Computed properties of Cs3NaW2O8 (P-3m1)

Cs3NaW2O8 was built from Cs3NaMo2O8 (P-3m1) by replacing Mo by W.

We optimised the atoms and lattice with plane-wave HSE06 in our DFT code, keeping the symmetry. For comparison we relaxed it with r2SCAN (our DFT code), the machine-learned potential PET-OMAD-S and the hybrid LC-ωPBE (our DFT code).

Computing times, on virtual CPUs of a shared AMD EPYC server
Method | k-points | One run
HSE06 (our DFT code) | 5×5×3 | 43 s on 4 CPUs
r2SCAN (our DFT code) | 5×5×3 | 40 s on 1 CPU
MGGAC (VASP) | 5×5×3 | not given
LC-ωPBE (our DFT code) | 3×3×2 | 1.8 min on 1 CPU
HSE06+BSE (VASP) | 4×4×3 | not given
PET-OMAD-S | n/a | under 1 s on 1 CPU
One run is the wall time to compute the 14-atom cell from scratch, at fixed geometry with those k-points, plus any analysis of its bands, orbitals and charges, which differs between methods. Semilocal runs correct the energies, forces and stresses of LC-ωPBE (our DFT code) for a coarse k-mesh, and a single run's time leaves them out. The time of a method with +BSE in its name includes its semilocal bands and screening, but not the run whose gap it borrows.

Spin-orbit coupling is left out of the properties listed below, though the crystal holds W. LC-ωPBE is a long-range-corrected hybrid that was made for molecules, and leaves out a solid's screening. LC-ωPBE typically makes a semiconductor's gap 4.5 eV too wide.

The crystal is trigonal (P-3m1). Its primitive cell in POSCAR format:
Cs3NaW2O8
1.0
6.4372 0 0
-3.2186 5.5747 0
0 0 8.3059
O Na W Cs
8 1 2 3
Direct
0.3333 0.6667 0.9759
0.6667 0.3333 0.0241
0.1835 0.8165 0.6897
0.8165 0.1835 0.3103
0.1835 0.367 0.6897
0.8165 0.633 0.3103
0.633 0.8165 0.6897
0.367 0.1835 0.3103
0 0 0.5
0.3333 0.6667 0.764
0.6667 0.3333 0.236
0 0 0
0.3333 0.6667 0.3258
0.6667 0.3333 0.6742

Na has 6 O at 2.58 Å; W has 4 O at 1.76 to 1.78 Å.

At 0 K, HSE06 finds no imaginary vibration at the zone centre.

Band gap (eV): HSE06 gives 6.49, r2SCAN gives 5.71, LC-ωPBE gives 11.96
Formation energy (eV/atom): HSE06 gives −2.184, r2SCAN gives −2.363
Volume per atom (Å³): HSE06 gives 21.29, r2SCAN gives 20.66, PET-OMAD-S gives 20.26, LC-ωPBE gives 21.07
Bulk modulus (GPa): PET-OMAD-S gives 25, LC-ωPBE gives 23
Shear modulus (GPa): PET-OMAD-S gives 12, LC-ωPBE gives 10
Debye temperature from elasticity (K): PET-OMAD-S gives 181, LC-ωPBE gives 165

In HSE06 the gap is indirect. Excitons were added by the Bethe-Salpeter equation (HSE06+BSE, in VASP), on PBEsol bands moved rigidly to the gap of HSE06. In tests, such excitons' binding energies lay up to 35% above those of published calculations. The ions are held still. In a polar crystal their screening weakens the real binding, at times severalfold if it is well under 1 eV. The equation's k-mesh and limited bands can put its refractive index 5% off, or 10% near the absorption edge. HSE06's gap is often 1 to 3 eV too narrow in a wide-gap crystal, and about 1 eV in a thin film, which puts the excitons too low by as much, and an index up to 15% too high. In HSE06+BSE, the lowest direct exciton's binding energy is 2.49 eV, the lowest bright exciton's energy is 4.41 eV and the mean refractive index at 589 nm is 1.75. The binding energy counts from the smallest direct gap, and that exciton is dark or weak.